Relaxed structures from a DFT study of interstitial H in InP (F-43m)

They can include metastable forms and reference structures, such as a clean host or a free molecule. Learned potentials proposed many of the starting structures, and made any amorphous part.

A periodic cell (HIn27P27, charge +1), relaxed in r2SCAN+rVV10:
55
Lattice="-8.8286 0 8.8286 0 8.8286 8.8286 -8.8286 8.8286 0" pbc="T T T"
In -5.906 5.897 0.019
In -0.152 3.142 3.089
In -5.845 8.767 3.07
P -4.397 4.395 4.394
P -10.276 10.261 4.391
P -7.377 7.317 4.45
In -5.908 0.035 5.908
In -2.925 2.941 5.867
In -11.781 5.901 5.889
In -5.86 5.864 5.878
In -8.813 8.824 5.915
In -2.936 8.787 5.876
In -5.867 11.751 5.921
P -7.391 4.436 7.33
P -10.282 13.225 7.343
P -4.412 7.336 7.356
P -10.333 7.387 7.362
P -13.242 10.341 7.356
P -7.353 10.295 7.374
In -5.847 3.084 8.782
In -8.826 5.938 8.8
In -5.882 8.817 8.825
In -0.128 8.77 8.786
In -11.795 8.861 8.846
In -8.83 11.772 8.839
In -2.983 11.753 8.802
In -11.766 14.694 8.805
H -15.225 9.428 9.346
P -10.305 4.413 10.229
P -16.073 10.143 10.189
P -13.247 7.355 10.316
P -7.361 7.362 10.301
P -10.302 10.303 10.309
P -4.428 10.297 10.296
P -7.364 13.239 10.307
P -13.224 13.265 10.33
P -10.337 16.15 10.32
In -11.767 5.882 11.755
In -5.867 5.936 11.768
In -8.832 8.836 11.771
In -2.977 8.824 11.757
In -11.764 11.771 11.78
In -5.897 11.772 11.769
In -8.836 14.702 11.775
P -10.285 7.331 13.228
P -7.367 10.304 13.241
P -16.124 13.241 13.248
P -13.218 10.3 13.27
P -10.317 13.251 13.254
P -13.255 16.215 13.275
In -8.844 11.771 14.697
In -17.645 14.711 14.711
P -10.329 10.302 16.159
P -13.257 13.265 16.194
P -16.204 16.184 16.191

A periodic cell (HIn27P27, charge -1), relaxed in r2SCAN+rVV10:
55
Lattice="-8.8286 0 8.8286 0 8.8286 8.8286 -8.8286 8.8286 0" pbc="T T T"
In -2.965 2.974 0.026
In -5.919 5.919 0.045
In -2.948 0.066 2.95
In -8.826 5.917 2.949
In -5.903 2.957 2.958
In -0.034 2.971 2.963
In -2.96 5.904 2.96
In -5.901 8.853 2.962
P -4.427 4.421 4.433
P -7.37 7.379 4.432
P -10.301 10.314 4.442
In -5.916 0.066 5.917
In -8.839 2.976 5.894
In -2.956 2.956 5.907
In -5.899 5.904 5.898
In -0.048 5.918 5.918
In -8.871 8.814 5.942
In -2.964 8.857 5.894
P -10.377 7.273 7.303
P -7.376 4.439 7.373
P -4.429 7.381 7.367
P -13.251 10.314 7.393
P -7.353 10.288 7.366
P -10.31 13.249 7.385
In -8.849 0.04 8.846
In -5.902 2.974 8.832
In -2.948 5.918 8.821
In -11.751 8.804 8.807
In -8.835 11.746 8.836
In -8.831 5.96 8.855
In -5.938 8.802 8.882
P -13.208 13.231 10.246
P -10.313 4.44 10.311
P -13.258 7.382 10.321
P -16.2 10.331 10.321
P -10.298 10.268 10.311
P -4.438 10.316 10.303
P -7.382 13.25 10.315
P -10.315 16.213 10.316
P -7.268 7.252 10.413
In -8.794 8.792 11.752
In -11.792 11.799 11.788
In -14.521 14.536 11.995
P -13.252 10.302 13.247
P -10.263 13.242 13.215
P -10.319 7.382 13.258
P -7.388 10.316 13.252
P -16.282 13.241 13.303
H -13.293 13.405 13.26
P -13.251 16.332 13.27
In -11.955 14.579 14.567
In -14.689 11.838 14.687
P -10.321 10.332 16.197
P -16.208 16.214 16.208
P -13.298 13.25 16.273

A periodic cell (HIn27P27, atomic moments summing to 0.5 μB), relaxed in r2SCAN+rVV10:
55
Lattice="-8.8286 0 8.8286 0 8.8286 8.8286 -8.8286 8.8286 0" pbc="T T T"
In -2.96 2.968 0.014
In -5.907 5.91 0.021
In -2.979 0.025 2.975
In -5.901 2.958 2.956
In -2.914 5.845 2.952
In -8.843 5.899 2.952
In -5.837 8.776 3.029
P -4.421 4.415 4.427
P -7.39 7.367 4.444
P -10.3 10.307 4.413
In -5.922 0.021 5.929
In -8.844 2.957 5.888
In -11.793 5.906 5.905
In -5.892 5.906 5.883
In -0.011 5.851 5.862
In -2.95 8.827 5.887
In -8.863 8.851 5.913
In -11.766 11.77 5.88
In -5.901 11.798 5.902
P -7.393 4.459 7.346
P -10.334 7.381 7.38
P -4.425 7.366 7.364
P -13.242 10.322 7.359
P -7.372 10.315 7.37
P -10.315 13.245 7.365
In -5.833 3.084 8.773
In -8.86 5.919 8.842
In -2.947 5.908 8.832
In -5.899 8.848 8.833
In -0.096 8.779 8.779
In -8.847 11.786 8.842
In -11.813 8.846 8.861
H -15.05 9.275 9.137
P -15.917 10.048 10.029
P -10.269 4.386 10.306
P -13.22 7.316 10.34
P -7.368 7.374 10.308
P -10.317 10.308 10.317
P -4.432 10.313 10.31
P -13.237 13.291 10.336
P -7.376 13.251 10.317
P -10.337 16.197 10.334
In -17.595 11.686 11.719
In -5.904 5.925 11.801
In -8.844 8.839 11.783
In -11.781 11.785 11.783
P -10.306 7.35 13.248
P -16.19 13.223 13.219
P -13.244 10.318 13.269
P -7.374 10.308 13.257
P -10.32 13.262 13.26
P -13.269 16.212 13.28
P -10.33 10.319 16.182
P -13.261 13.258 16.205
P -16.225 16.15 16.171

A periodic cell (HIn27P27, charge +1), relaxed in r2SCAN+rVV10:
55
Lattice="-8.8286 0 8.8286 0 8.8286 8.8286 -8.8286 8.8286 0" pbc="T T T"
In -0.039 2.991 2.951
In -2.962 5.895 2.97
H -6.491 7.657 3.82
P -4.422 4.388 4.419
P -10.302 10.293 4.394
P -7.495 7.104 4.598
In -0.011 5.874 5.881
In -2.95 8.775 5.888
In -8.829 8.897 5.9
In -11.768 11.755 5.884
In -5.857 5.743 6.009
P -10.274 7.353 7.322
P -7.42 4.348 7.401
P -4.427 7.323 7.371
P -13.25 10.285 7.353
P -7.328 10.305 7.359
P -10.302 13.225 7.353
In -5.896 2.936 8.812
In -8.852 5.891 8.842
In -11.727 8.827 8.777
In -5.887 8.816 8.835
In -0.041 8.784 8.785
In -8.83 11.761 8.818
In -2.966 11.768 8.827
In -11.781 14.679 8.833
P -10.344 4.428 10.296
P -7.364 7.347 10.293
P -13.22 7.351 10.255
P -16.281 10.322 10.255
P -10.299 10.288 10.294
P -4.42 10.289 10.3
P -13.26 13.212 10.305
P -7.345 13.223 10.282
P -10.314 16.161 10.295
In -14.44 9.187 11.442
In -8.885 14.63 11.709
In -5.888 5.891 11.76
In -8.827 8.825 11.762
In -2.95 8.821 11.762
In -11.749 11.782 11.767
In -5.894 11.757 11.77
P -10.297 7.349 13.238
P -7.365 10.288 13.238
P -16.191 13.248 13.23
P -13.245 16.18 13.232
P -13.219 10.323 13.284
P -10.313 13.221 13.258
In -5.887 8.828 14.698
In -8.853 11.729 14.706
In -14.729 11.815 14.719
In -11.78 14.725 14.704
P -10.341 10.279 16.18
P -13.239 13.257 16.187
P -16.196 16.182 16.162
In -14.741 14.723 17.632

A periodic cell (HIn27P27, charge +1), relaxed in r2SCAN+rVV10:
55
Lattice="-8.8286 0 8.8286 0 8.8286 8.8286 -8.8286 8.8286 0" pbc="T T T"
In -0.016 2.952 2.952
P -4.402 4.38 4.386
P -7.416 7.393 4.367
P -10.318 10.3 4.41
In -5.557 6.246 5.557
In -8.857 8.855 5.902
In -11.757 11.777 5.906
In -5.902 11.778 5.877
H -6.922 4.991 6.59
P -10.331 7.356 7.336
P -13.249 10.294 7.339
P -4.395 7.383 7.423
P -7.373 10.306 7.352
P -10.295 13.247 7.357
P -7.597 4.203 7.514
In -11.792 8.826 8.822
In -5.937 8.856 8.845
In -8.848 11.766 8.829
In -2.995 11.769 8.833
In -11.749 14.69 8.848
In -8.842 17.641 8.829
In -8.924 5.93 8.874
In -14.665 11.739 8.854
P -10.335 4.39 10.304
P -7.381 7.347 10.296
P -13.262 7.352 10.296
P -16.219 10.315 10.281
P -10.32 10.29 10.292
P -4.446 10.296 10.319
P -13.254 13.247 10.306
P -7.374 13.243 10.283
P -10.315 16.188 10.318
In -11.767 5.883 11.741
In -14.74 8.867 11.722
In -5.909 5.891 11.772
In -8.86 8.82 11.764
In -2.969 8.831 11.78
In -11.798 11.752 11.763
In -5.942 11.773 11.758
In -8.856 14.679 11.752
P -10.325 7.347 13.245
P -13.269 10.285 13.243
P -7.388 10.288 13.237
P -16.2 13.243 13.24
P -10.338 13.235 13.233
P -13.268 16.184 13.241
In -8.833 5.897 14.707
In -11.776 8.842 14.714
In -5.91 8.834 14.708
In -8.96 11.674 14.66
In -11.807 14.71 14.706
P -10.353 10.264 16.22
P -13.265 13.238 16.181
P -16.199 16.188 16.183
In -14.728 14.722 17.644

A periodic cell (HIn27P27, charge -1), relaxed in r2SCAN+rVV10:
55
Lattice="-8.8286 0 8.8286 0 8.8286 8.8286 -8.8286 8.8286 0" pbc="T T T"
In -2.929 0.039 2.934
In -5.84 2.945 2.924
In -5.913 8.773 2.954
P -7.46 7.231 4.265
P -4.389 4.418 4.402
P -10.272 10.302 4.407
In -5.91 5.933 5.819
In -8.772 8.773 5.81
In -5.852 0.021 5.874
In -8.805 2.94 5.889
In -2.908 2.962 5.867
In -11.762 5.896 5.904
In -2.959 8.813 5.865
P -7.328 4.415 7.337
P -4.379 7.298 7.347
P -10.273 7.362 7.344
P -7.356 10.273 7.318
P -10.249 13.247 7.299
P -13.206 10.314 7.351
In -8.792 0.031 8.801
In -5.863 2.96 8.818
In -14.652 5.892 8.799
In -8.807 5.883 8.81
In -11.735 8.836 8.818
In -5.857 8.813 8.768
In -8.832 11.806 8.838
In -11.673 14.652 8.882
P -7.24 13.208 10.232
P -10.277 4.4 10.278
P -13.208 7.361 10.282
P -7.331 7.357 10.28
P -16.149 10.298 10.283
P -10.261 10.269 10.287
P -4.403 10.288 10.27
P -13.258 13.248 10.303
P -10.302 16.29 10.258
H -10.213 13.319 10.363
In -9.06 14.46 11.503
In -11.702 11.816 11.708
In -11.744 5.884 11.75
In -5.875 5.898 11.765
In -8.798 8.824 11.757
In -17.63 11.768 11.752
P -10.272 7.355 13.225
P -13.228 10.275 13.189
P -7.33 10.307 13.226
P -16.156 13.237 13.228
P -13.215 16.191 13.235
P -10.325 13.208 13.324
In -8.788 5.9 14.684
In -14.69 11.73 14.683
P -10.285 10.281 16.154
P -13.224 13.222 16.162
P -16.146 16.191 16.171
In -11.748 11.759 17.633

A periodic cell (HIn27P27, charge -1), relaxed in r2SCAN+rVV10:
55
Lattice="-8.8286 0 8.8286 0 8.8286 8.8286 -8.8286 8.8286 0" pbc="T T T"
In -2.942 2.946 0.02
In -5.894 5.896 0.029
In -2.931 0.033 2.937
In -5.886 2.941 2.945
In -0.011 2.95 2.947
In -8.797 5.898 2.936
In -2.946 5.886 2.947
In -5.885 8.825 2.945
P -4.414 4.405 4.419
P -7.353 7.363 4.421
P -10.289 10.297 4.422
In -5.893 0.033 5.898
In -8.809 2.947 5.889
In -5.884 5.888 5.887
In -0.019 5.895 5.894
In -8.854 8.805 5.928
In -2.94 8.826 5.887
In -11.77 11.77 5.89
P -10.375 7.277 7.286
P -7.348 10.298 7.342
P -7.359 4.421 7.366
P -4.414 7.362 7.359
P -13.237 10.296 7.371
P -10.294 13.238 7.363
In -8.827 0.012 8.83
In -5.885 2.95 8.818
In -8.839 5.939 8.821
In -2.932 5.898 8.807
In -11.729 8.809 8.811
In -5.925 8.814 8.845
In -8.834 11.734 8.834
P -13.223 13.239 10.236
P -10.295 4.42 10.301
P -13.239 7.362 10.305
P -16.182 10.306 10.306
P -10.327 10.307 10.324
P -4.419 10.293 10.296
P -7.359 13.235 10.299
P -10.292 16.187 10.302
P -7.309 7.292 10.355
In -8.818 8.818 11.734
In -11.847 11.86 11.855
In -14.587 14.603 11.895
P -10.299 7.359 13.243
P -13.244 10.255 13.247
P -7.363 10.293 13.241
P -10.216 13.234 13.224
P -13.245 16.284 13.242
P -16.242 13.236 13.265
H -13.209 13.299 13.259
In -11.936 14.554 14.553
In -14.649 11.839 14.656
P -10.3 10.306 16.186
P -16.186 16.186 16.192
P -13.268 13.228 16.266

A periodic cell (HIn64P64, charge +1), relaxed in r2SCAN+rVV10:
129
Lattice="-11.7714 0 11.7714 0 11.7714 11.7714 -11.7714 11.7714 0" pbc="T T T"
In -0.004 -0.001 0.005
In -11.776 8.829 2.946
In -14.716 11.771 2.948
In -8.831 11.779 2.946
P -4.368 4.382 4.372
P -7.388 7.403 4.366
P -10.3 10.299 4.411
P -13.238 13.242 4.412
In -5.524 6.248 5.549
In -8.834 8.86 5.906
In -11.768 11.773 5.887
In -14.675 14.712 5.907
H -6.876 5 6.613
P -10.311 7.363 7.341
P -13.243 10.299 7.348
P -16.171 13.234 7.341
P -4.36 7.405 7.41
P -7.354 10.319 7.356
P -10.296 13.242 7.354
P -13.214 16.187 7.359
P -7.585 4.195 7.544
In -17.655 8.828 8.825
In -11.78 8.836 8.827
In -5.913 8.861 8.844
In -14.703 11.765 8.828
In -8.834 11.78 8.836
In -2.954 11.775 8.836
In -11.756 14.706 8.837
In -5.888 14.715 8.826
In -14.671 17.634 8.845
In -11.762 20.595 8.835
In -8.912 5.935 8.895
In -17.592 14.657 8.879
P -10.329 4.399 10.322
P -13.244 7.355 10.294
P -7.355 7.356 10.304
P -16.186 10.302 10.294
P -10.3 10.294 10.297
P -4.416 10.298 10.311
P -19.137 13.235 10.306
P -13.24 13.239 10.299
P -7.353 13.24 10.302
P -16.175 16.193 10.308
P -10.296 16.189 10.302
P -13.236 19.132 10.312
In -11.782 5.893 11.776
In -14.711 8.834 11.761
In -8.834 8.832 11.777
In -17.652 11.775 11.765
In -11.772 11.765 11.77
In -5.89 11.773 11.779
In -20.6 14.716 11.782
In -14.705 14.707 11.777
In -8.835 14.705 11.763
In -2.956 14.711 11.772
In -17.658 17.658 11.782
In -11.767 17.654 11.778
In -14.715 20.601 11.781
In -8.832 20.591 11.768
P -13.231 4.396 13.229
P -16.184 7.359 13.237
P -10.3 7.351 13.242
P -19.146 10.319 13.221
P -13.244 10.295 13.242
P -7.356 10.293 13.243
P -22.073 13.24 13.243
P -16.188 13.242 13.241
P -10.302 13.237 13.241
P -19.127 16.185 13.244
P -13.246 16.187 13.242
P -7.356 16.186 13.222
P -16.186 19.128 13.245
P -13.244 22.072 13.249
P -4.42 13.242 13.255
P -10.299 19.127 13.252
In -14.669 5.89 14.665
In -8.825 5.888 14.715
In -11.769 8.828 14.709
In -17.655 8.879 14.659
In -14.715 11.772 14.707
In -8.836 11.758 14.704
In -23.534 14.714 14.718
In -17.655 14.716 14.714
In -11.785 14.705 14.702
In -5.918 14.711 14.695
In -8.835 17.627 14.691
In -14.719 17.655 14.716
In -17.659 20.598 14.717
P -13.242 7.355 16.186
P -16.186 10.296 16.184
P -10.303 10.294 16.186
P -19.127 13.244 16.183
P -13.249 13.238 16.184
P -7.361 13.231 16.183
P -22.065 16.185 16.184
P -16.187 16.183 16.186
P -10.315 16.183 16.179
P -19.128 19.127 16.187
P -13.248 19.128 16.183
P -16.187 22.069 16.185
In -11.795 11.75 17.646
In -17.651 11.783 17.65
In -8.941 14.609 17.612
In -8.826 8.829 17.655
In -14.669 8.873 17.655
In -20.595 14.717 17.658
In -14.719 14.712 17.654
In -23.525 17.665 17.651
In -17.657 17.657 17.656
In -11.79 17.654 17.654
In -14.719 20.598 17.657
In -17.659 23.533 17.655
P -16.186 13.242 19.13
P -19.126 16.185 19.128
P -13.25 16.182 19.128
P -22.065 19.13 19.131
P -16.187 19.127 19.127
P -19.128 22.07 19.128
P -13.236 10.305 19.154
P -10.351 13.193 19.152
In -11.799 14.709 20.606
In -20.595 17.656 20.598
In -14.719 17.658 20.597
In -20.6 23.526 20.604
P -13.255 13.235 22.083
P -16.186 16.182 22.068
P -19.128 19.13 22.068
P -22.074 22.067 22.082
In -17.652 17.663 23.528

A periodic cell (HIn64P64, charge -1), relaxed in r2SCAN+rVV10:
129
Lattice="-11.7714 0 11.7714 0 11.7714 11.7714 -11.7714 11.7714 0" pbc="T T T"
In -5.886 5.888 0.018
In -8.843 8.842 0.027
In -2.948 0.006 2.946
In -5.887 8.83 2.941
P -4.41 4.412 4.41
P -7.359 7.354 4.416
P -10.303 10.304 4.412
P -13.243 13.249 4.414
In -5.871 0.059 5.872
In -5.884 5.881 5.885
In -0.027 5.885 5.883
In -14.692 8.84 5.874
In -8.831 8.832 5.883
In -2.942 8.83 5.887
In -11.773 11.779 5.889
In -14.709 14.721 5.894
In -8.828 14.714 5.884
P -7.357 4.41 7.359
P -10.299 7.354 7.355
P -4.415 7.354 7.359
P -13.239 10.309 7.359
P -7.356 10.303 7.356
P -10.303 13.246 7.357
P -16.164 13.254 7.367
P -13.244 16.178 7.367
In -8.845 0.057 8.847
In -14.699 5.888 8.827
In -8.831 5.882 8.83
In -11.773 8.83 8.827
In -5.884 8.832 8.83
In -0.034 8.841 8.843
In -8.83 11.777 8.829
In -17.655 14.711 8.832
In -11.772 14.711 8.847
In -14.713 17.656 8.834
In -14.755 11.726 8.855
P -16.264 10.203 10.219
P -10.304 4.411 10.305
P -13.241 7.362 10.303
P -7.355 7.354 10.299
P -10.3 10.301 10.3
P -4.412 10.304 10.302
P -13.254 13.217 10.294
P -7.358 13.247 10.3
P -19.119 13.253 10.323
P -16.181 16.18 10.307
P -10.28 16.188 10.283
P -13.249 19.122 10.317
In -14.741 8.855 11.742
In -17.629 11.724 11.727
In -11.773 0.005 11.77
In -14.719 2.953 11.768
In -11.774 5.897 11.772
In -8.827 8.83 11.773
In -11.777 11.769 11.783
In -5.891 11.779 11.77
In -20.593 14.719 11.779
In -14.71 14.697 11.773
In -8.846 14.709 11.774
In -11.76 17.635 11.761
In -17.653 17.656 11.774
In -14.713 20.6 11.775
P -13.244 4.418 13.242
P -16.181 7.364 13.244
P -10.306 7.363 13.24
P -19.125 10.31 13.247
P -13.235 10.276 13.247
P -7.36 10.311 13.237
P -22.074 13.248 13.244
P -16.188 13.215 13.227
P -4.416 13.249 13.242
P -19.12 16.178 13.242
P -13.238 16.172 13.242
P -7.365 16.18 13.242
P -16.172 19.124 13.238
P -10.314 19.124 13.248
P -13.246 22.078 13.245
P -10.287 13.214 13.261
In -11.771 2.952 14.717
In -14.714 5.898 14.712
In -8.831 5.885 14.691
In -5.874 8.841 14.686
In -20.597 11.778 14.712
In -14.7 11.766 14.705
In -17.639 14.706 14.707
In -11.77 14.694 14.712
In -5.894 14.721 14.709
In -14.717 17.638 14.717
In -8.833 17.656 14.713
In -11.776 20.601 14.711
In -11.727 8.858 14.757
In -8.857 11.715 14.767
P -19.091 19.103 16.103
P -13.246 7.365 16.178
P -16.184 10.301 16.183
P -19.127 13.245 16.181
P -13.219 13.211 16.194
P -7.367 13.254 16.166
P -22.072 16.194 16.187
P -16.189 16.176 16.193
P -10.305 16.181 16.182
P -13.239 19.125 16.173
P -16.19 22.079 16.188
P -10.193 10.183 16.289
In -11.716 11.713 17.627
In -14.703 14.703 17.64
In -17.655 11.776 17.653
In -8.831 14.712 17.656
In -17.681 17.689 17.676
In -11.774 17.656 17.653
In -20.385 20.404 17.874
P -13.248 10.312 19.124
P -16.183 13.246 19.125
P -10.321 13.253 19.12
P -19.126 16.162 19.122
P -13.243 16.18 19.122
P -16.12 19.112 19.096
H -19.152 19.28 19.127
P -19.122 22.22 19.137
P -22.162 19.108 19.163
In -17.833 20.448 20.427
In -14.715 11.779 20.595
In -17.659 14.716 20.595
In -11.778 14.719 20.593
In -20.56 17.711 20.555
P -13.246 13.249 22.073
P -16.189 16.194 22.069
P -19.159 19.116 22.147
P -22.073 22.079 22.07

A periodic cell (HIn64P64, atomic moments summing to 0.5 μB), relaxed in r2SCAN+rVV10:
129
Lattice="-11.7714 0 11.7714 0 11.7714 11.7714 -11.7714 11.7714 0" pbc="T T T"
In -2.954 2.953 0.006
In -8.835 8.837 0.007
In -5.89 2.943 2.946
In -8.833 5.884 2.949
In -5.858 8.797 2.947
In -2.959 0.007 2.959
In -8.765 11.708 3.029
P -4.405 4.408 4.41
P -7.356 7.351 4.418
P -10.319 10.292 4.437
P -13.229 13.237 4.402
In -5.894 0 5.894
In -8.832 2.945 5.889
In -11.777 5.888 5.888
In -5.879 5.88 5.88
In -14.721 8.831 5.893
In -8.826 8.825 5.889
In -2.936 8.817 5.88
In -11.785 11.777 5.902
In -5.878 11.766 5.89
In -14.701 14.706 5.873
In -8.833 14.725 5.898
P -16.173 13.238 7.346
P -13.238 16.179 7.35
P -7.353 4.417 7.353
P -10.301 7.359 7.355
P -4.411 7.352 7.355
P -13.249 10.298 7.368
P -7.356 10.299 7.357
P -10.301 13.244 7.364
In -8.838 0.008 8.848
In -5.861 2.947 8.806
In -14.719 5.889 8.832
In -8.823 5.898 8.817
In -17.664 8.834 8.836
In -11.77 8.83 8.831
In -5.881 8.828 8.824
In -14.721 11.77 8.838
In -8.828 11.772 8.829
In -2.949 11.766 8.819
In -11.773 14.714 8.834
In -5.885 14.709 8.829
In -14.708 17.651 8.823
In -8.827 17.657 8.835
In -11.775 20.569 8.803
P -10.32 4.448 10.283
P -13.248 7.365 10.299
P -7.354 7.362 10.297
P -16.198 10.306 10.311
P -10.3 10.303 10.301
P -4.414 10.299 10.299
P -13.247 13.243 10.305
P -7.359 13.242 10.302
P -19.102 13.266 10.275
P -16.18 16.189 10.299
P -10.303 16.187 10.306
P -13.247 19.123 10.3
In -8.761 3.056 11.704
In -0.089 11.708 11.709
In -11.786 5.901 11.78
In -5.875 5.898 11.766
In -14.72 8.833 11.773
In -8.827 8.833 11.77
In -2.947 8.825 11.77
In -17.674 11.779 11.781
In -11.773 11.773 11.774
In -5.886 11.772 11.771
In -14.717 14.717 11.776
In -8.831 14.715 11.775
In -11.777 17.656 11.777
In -5.89 17.657 11.772
H -20.941 12.137 12.107
P -21.783 12.969 12.954
P -13.223 4.392 13.238
P -16.17 7.337 13.239
P -10.299 7.365 13.243
P -13.245 10.301 13.245
P -7.358 10.302 13.244
P -16.186 13.24 13.246
P -10.303 13.243 13.246
P -4.42 13.244 13.245
P -7.361 16.186 13.247
P -16.184 19.131 13.245
P -10.302 19.127 13.246
P -19.098 10.264 13.263
P -19.113 16.22 13.264
P -13.248 16.186 13.25
P -13.268 22.064 13.263
In -14.694 5.864 14.706
In -8.837 5.902 14.73
In -11.773 8.83 14.717
In -5.888 8.831 14.715
In -14.715 11.77 14.72
In -8.831 11.772 14.717
In -23.479 14.644 14.653
In -17.653 14.713 14.712
In -11.775 14.714 14.719
In -14.717 17.66 14.72
In -11.772 20.596 14.715
P -13.236 7.344 16.181
P -16.181 10.292 16.189
P -10.302 10.301 16.189
P -13.247 13.244 16.191
P -7.361 13.243 16.191
P -19.116 13.258 16.209
P -22.065 16.165 16.169
P -16.19 16.188 16.189
P -10.306 16.186 16.192
P -19.127 19.137 16.193
P -13.248 19.133 16.191
P -16.196 22.07 16.194
In -23.533 17.637 17.641
In -8.83 8.834 17.665
In -11.776 11.77 17.659
In -14.716 14.719 17.659
In -17.66 17.66 17.663
P -13.245 10.291 19.125
P -16.184 13.241 19.125
P -10.302 13.24 19.129
P -19.125 16.186 19.137
P -13.246 16.189 19.133
P -22.066 19.109 19.115
P -16.192 19.132 19.136
P -19.139 22.079 19.143
In -11.769 14.713 20.595
P -22.092 22.037 22.044
P -13.267 13.258 22.058
P -16.193 16.186 22.069
P -19.135 19.133 22.08

A periodic cell (HIn64P64, charge +1), relaxed in r2SCAN+rVV10:
129
Lattice="-11.7714 0 11.7714 0 11.7714 11.7714 -11.7714 11.7714 0" pbc="T T T"
In -2.951 2.945 0.003
In -0.014 2.955 2.945
In -2.936 5.89 2.974
H -6.513 7.713 3.81
P -4.413 4.398 4.42
P -10.301 10.306 4.4
P -13.24 13.237 4.41
P -7.522 7.113 4.616
In -11.775 5.892 5.883
In -14.712 8.832 5.88
In -2.929 8.791 5.895
In -8.849 8.901 5.927
In -11.773 11.777 5.887
In -14.703 14.698 5.892
In -11.766 17.649 5.893
In -5.85 5.753 6.012
P -10.285 7.355 7.349
P -7.388 4.345 7.42
P -4.415 7.342 7.372
P -13.236 10.295 7.351
P -7.328 10.316 7.367
P -16.184 13.233 7.359
P -10.294 13.24 7.354
P -13.241 16.178 7.36
In -8.835 5.887 8.848
In -11.755 8.835 8.815
In -5.88 8.823 8.845
In -0.012 8.821 8.826
In -14.704 11.769 8.822
In -8.825 11.782 8.833
In -2.948 11.773 8.834
In -11.769 14.707 8.829
In -14.704 17.641 8.843
In -8.838 17.65 8.816
In -17.645 14.679 8.858
P -10.314 4.415 10.307
P -13.217 7.349 10.276
P -7.356 7.354 10.305
P -16.184 10.299 10.296
P -10.289 10.298 10.294
P -4.411 10.298 10.306
P -19.159 13.242 10.296
P -13.24 13.235 10.3
P -7.344 13.241 10.298
P -16.186 16.175 10.307
P -10.297 16.179 10.297
P -13.245 19.123 10.306
In -14.661 8.837 11.72
In -17.656 11.811 11.725
In -8.852 20.568 11.733
In -8.837 2.955 11.776
In -11.775 5.888 11.782
In -8.825 8.831 11.773
In -11.759 11.773 11.763
In -5.885 11.768 11.776
In -0.013 11.774 11.772
In -14.709 14.708 11.77
In -8.827 14.703 11.758
In -11.779 17.642 11.763
In -17.654 17.656 11.773
In -14.715 20.596 11.775
P -13.262 4.424 13.248
P -16.149 7.344 13.2
P -10.297 7.356 13.241
P -13.235 10.301 13.239
P -7.356 10.297 13.244
P -19.193 10.352 13.187
P -16.187 13.235 13.243
P -10.294 13.239 13.24
P -4.412 13.238 13.244
P -22.088 13.255 13.238
P -19.13 16.188 13.241
P -13.244 16.178 13.245
P -7.34 16.17 13.23
P -16.186 19.126 13.243
P -10.307 19.121 13.239
P -13.244 22.069 13.243
In -17.349 9.199 14.374
In -8.827 5.889 14.715
In -11.759 8.833 14.708
In -5.885 8.828 14.713
In -20.621 11.822 14.732
In -14.665 11.815 14.71
In -8.828 11.766 14.712
In -17.648 14.73 14.705
In -11.776 14.701 14.704
In -5.885 14.697 14.719
In -8.895 17.566 14.659
In -14.712 17.659 14.709
In -11.779 20.597 14.711
In -14.716 23.539 14.716
P -13.226 7.357 16.186
P -16.141 10.347 16.224
P -10.298 10.297 16.187
P -7.359 13.234 16.187
P -19.127 13.268 16.181
P -13.227 13.252 16.204
P -22.074 16.188 16.181
P -16.181 16.19 16.183
P -10.322 16.153 16.199
P -19.127 19.128 16.183
P -13.242 19.128 16.182
P -16.186 22.069 16.184
In -8.828 8.824 17.653
In -17.67 11.82 17.666
In -11.775 11.754 17.661
In -20.607 14.728 17.661
In -14.711 14.73 17.657
In -8.839 14.683 17.661
In -17.655 17.662 17.652
In -17.655 23.538 17.656
P -13.26 10.292 19.131
P -10.317 13.227 19.136
P -16.176 13.257 19.133
P -19.124 16.189 19.125
P -13.237 16.191 19.13
P -22.076 19.131 19.127
P -16.181 19.129 19.122
P -19.132 22.07 19.124
In -8.839 11.758 20.594
In -17.657 14.725 20.601
In -11.777 14.714 20.603
In -14.714 17.662 20.592
In -17.651 20.606 20.583
P -19.131 19.131 22.046
P -13.251 13.247 22.073
P -16.182 16.195 22.072
P -22.088 22.069 22.07
In -17.678 17.662 23.514

A periodic cell (HIn27P27, charge +1), relaxed in r2SCAN+rVV10:
55
Lattice="-8.8286 0 8.8286 0 8.8286 8.8286 -8.8286 8.8286 0" pbc="T T T"
In -0.01 0.004 0.008
In -2.917 2.947 0.085
In -5.934 8.758 2.842
In -8.823 5.894 2.938
In -5.893 2.968 2.977
In -2.939 5.895 2.979
In -11.764 8.837 2.963
In -8.832 11.76 2.97
P -4.417 4.432 4.44
P -7.352 7.36 4.412
P -10.305 10.31 4.437
In -5.891 0.029 5.905
In -8.832 2.969 5.904
In -2.949 2.964 5.904
In -11.749 5.921 5.865
In -5.892 5.904 5.899
In -0.059 5.96 5.902
In -8.83 8.836 5.865
In -2.959 8.863 5.989
In -6.184 12.115 6.274
P -7.357 4.43 7.37
P -10.275 7.358 7.358
P -4.443 7.372 7.392
P -13.239 10.312 7.371
P -7.373 10.264 7.413
P -10.303 13.256 7.371
In -5.887 2.958 8.828
In -8.816 5.902 8.847
In -2.944 5.909 8.837
In -11.758 8.837 8.805
In -14.71 5.925 8.859
In -5.874 8.83 8.908
In -8.847 11.789 8.854
P -10.273 4.441 10.347
P -13.2 7.343 10.287
P -7.363 7.353 10.349
P -16.196 10.316 10.294
P -10.27 10.281 10.281
P -4.414 10.316 10.347
P -7.345 13.246 10.303
P -13.254 13.263 10.299
P -10.303 16.194 10.315
In -11.689 11.831 11.674
In -8.823 8.851 11.805
In -14.689 14.736 11.802
P -13.099 10.159 13.012
P -10.293 13.25 13.243
P -10.35 7.422 13.267
P -7.363 10.32 13.269
P -16.227 13.294 13.257
P -13.242 16.208 13.269
H -14.026 11.085 13.521
P -10.299 10.337 16.223
P -16.183 16.197 16.198
P -13.167 13.288 16.254
